Relaxed structures: PtSi

In PtSi, every Pt atom was replaced by Co or Ni. Each began in the structure of PtSi, and the atoms and the lattice relaxed within its symmetry.

PtSi (C2/m), relaxed in r2SCAN (VASP):
{"group": "C2/m", "cell": {"a": 6.732, "b": 3.873, "c": 5.45, "beta": 114.29}, "sites": [["Pt", "4i", 0.2249, 0, 0.1767], ["Si", "4i", 0.1114, 0.5, 0.3377]]}

PtSi (C2/m), relaxed in vdW-DF3-opt2 (Quantum ESPRESSO):
{"group": "C2/m", "cell": {"a": 6.762, "b": 3.899, "c": 5.424, "beta": 114.4}, "sites": [["Pt", "4i", 0.224, 0, 0.1743], ["Si", "4i", 0.11, 0.5, 0.3334]]}

CoSi (C2/m), relaxed in r2SCAN (VASP):
{"group": "C2/m", "cell": {"a": 6.469, "b": 3.733, "c": 4.498, "beta": 118.67}, "sites": [["Co", "4i", 0.2026, 0, 0.1077], ["Si", "4i", 0.1068, 0.5, 0.3207]]}

CoSi (started in C2/m), relaxed in PBEsol (VASP) (doubtful: it relaxed to a cell whose proportions differ from the given one's by over 8%):
{"group": "R-3m", "cell": {"a": 3.727, "c": 11.867}, "sites": [["Co", "6c", 0, 0, 0.2976], ["Si", "6c", 0, 0, 0.1071]]}

NiSi (C2/m), unstable to distortion according to a learned potential, relaxed in r2SCAN (VASP):
{"group": "C2/m", "cell": {"a": 6.326, "b": 3.868, "c": 4.501, "beta": 115.93}, "sites": [["Ni", "4i", 0.214, 0, 0.1277], ["Si", "4i", 0.1152, 0.5, 0.3113]]}

CoSi (C2/m), held on the lattice of PtSi, relaxed in r2SCAN (VASP):
{"group": "C2/m", "cell": {"a": 6.734, "b": 3.872, "c": 5.451, "beta": 114.31}, "sites": [["Co", "4i", 0.2294, 0, 0.1878], ["Si", "4i", 0.1145, 0.5, 0.3443]]}

CoSi (C2/m), held on the lattice of PtSi, relaxed in PBEsol (VASP):
{"group": "C2/m", "cell": {"a": 6.724, "b": 3.892, "c": 5.362, "beta": 114.46}, "sites": [["Co", "4i", 0.2285, 0, 0.1784], ["Si", "4i", 0.1139, 0.5, 0.3367]]}
